Relaxed structures: Al4B4Sb5As3

In Al4B4Sb5As3, one As atom in 9 (next to 4 B) was replaced by Si, Ge or Se. All runs used one cell of 48 atoms, in which the atoms and the lattice relaxed.

Si substituting for As (next to 4 B) in Al4B4Sb5As3 (P3m1), 1 in 9, spin-polarized, relaxed in PBE (VASP):
{"group": "P31m", "cell": {"a": 6.726, "c": 26.549}, "sites": [["Al", "1a", 0, 0, 0.2494], ["Al", "1a", 0, 0, 0.5249], ["Al", "2b", "1/3", "2/3", 0.2503], ["Al", "2b", "1/3", "2/3", 0.5246], ["Al", "3c", 0, 0.6644, 0.101], ["Al", "3c", 0, 0.6673, 0.3771], ["As", "2b", "1/3", "2/3", 0.8924], ["As", "3c", 0, 0.6664, 0.5592], ["As", "3c", 0, 0.6675, 0.2846], ["B", "1a", 0, 0, 0.7543], ["B", "1a", 0, 0, 0.9716], ["B", "2b", "1/3", "2/3", 0.7548], ["B", "2b", "1/3", "2/3", 0.9721], ["B", "3c", 0, 0.6666, 0.6393], ["B", "3c", 0, 0.6787, 0.8701], ["Sb", "1a", 0, 0, 0.1489], ["Sb", "1a", 0, 0, 0.4242], ["Sb", "1a", 0, 0, 0.6679], ["Sb", "2b", "1/3", "2/3", 0.1502], ["Sb", "2b", "1/3", "2/3", 0.4238], ["Sb", "2b", "1/3", "2/3", 0.6681], ["Sb", "3c", 0, 0.6674, 0.7832], ["Sb", "3c", 0, 0.6676, 0.9998], ["Si", "1a", 0, 0, 0.8938]]}

Ge substituting for As (next to 4 B) in Al4B4Sb5As3 (P3m1), 1 in 9, spin-polarized, relaxed in PBE (VASP):
{"group": "P31m", "cell": {"a": 6.734, "c": 26.561}, "sites": [["Al", "1a", 0, 0, 0.249], ["Al", "1a", 0, 0, 0.5248], ["Al", "2b", "1/3", "2/3", 0.2509], ["Al", "2b", "1/3", "2/3", 0.5245], ["Al", "3c", 0, 0.6624, 0.1014], ["Al", "3c", 0, 0.6677, 0.3772], ["As", "2b", "1/3", "2/3", 0.8922], ["As", "3c", 0, 0.6665, 0.559], ["As", "3c", 0, 0.6683, 0.2847], ["B", "1a", 0, 0, 0.7547], ["B", "1a", 0, 0, 0.9738], ["B", "2b", "1/3", "2/3", 0.7541], ["B", "2b", "1/3", "2/3", 0.972], ["B", "3c", 0, 0.6667, 0.639], ["B", "3c", 0, 0.6671, 0.8696], ["Ge", "1a", 0, 0, 0.8936], ["Sb", "1a", 0, 0, 0.1484], ["Sb", "1a", 0, 0, 0.4242], ["Sb", "1a", 0, 0, 0.6679], ["Sb", "2b", "1/3", "2/3", 0.1508], ["Sb", "2b", "1/3", "2/3", 0.4237], ["Sb", "2b", "1/3", "2/3", 0.6677], ["Sb", "3c", 0, 0.6657, 0.7828], ["Sb", "3c", 0, 0.6667, 0.0002]]}

Se substituting for As (next to 4 B) in Al4B4Sb5As3 (P3m1), 1 in 9, relaxed in PBE (VASP):
48
Lattice="5.9317 3.3967 -0.0096 0 -6.7934 0.0192 0 0.0746 -26.2987" pbc="T T T"
Sb 1.954 -5.5 -26.258
Sb 3.978 -2.104 -26.268
B 3.95 -4.403 -25.591
B 1.982 -1.006 -25.601
B 0 -4.274 -25.538
Se 0 -4.071 -23.466
As 1.974 -1.127 -23.496
As 3.958 2.269 -23.505
B 0 -2.012 -22.897
B 3.396 -2.572 -22.764
B 2.536 0.824 -22.773
Sb 3.892 -2.279 -20.58
Sb 0 -2.207 -20.59
Sb 2.041 1.117 -20.59
B 0 -4.513 -19.942
B 1.968 -1.118 -19.829
B 3.964 2.279 -19.839
Sb 0 -4.516 -17.587
Sb 1.974 -1.118 -17.536
Sb 3.958 2.279 -17.546
B 0 -2.251 -16.817
B 3.956 -2.245 -16.818
B 1.976 1.152 -16.828
As 0 -2.243 -14.687
As 3.961 -2.231 -14.687
As 1.971 1.165 -14.697
Al 0 -4.504 -13.779
Al 1.977 -1.107 -13.806
Al 3.955 2.289 -13.816
Sb 0 -4.499 -11.107
Sb 1.974 -1.109 -11.133
Sb 3.958 2.288 -11.142
Al 1.982 -5.62 -9.928
Al 0 -2.215 -9.923
Al 3.95 -2.223 -9.937
As 1.98 -5.608 -7.463
As 0 -2.206 -7.454
As 3.952 -2.211 -7.472
Al 0 -4.484 -6.587
Al 3.948 -4.476 -6.574
Al 1.984 -1.079 -6.583
Sb 0 -4.497 -3.919
Sb 3.929 -4.473 -3.904
Sb 2.003 -1.077 -3.914
Al 0 -2.198 -2.754
Al 1.964 -5.602 -2.661
Al 3.968 -2.205 -2.671
Sb 0 -2.16 -0.071
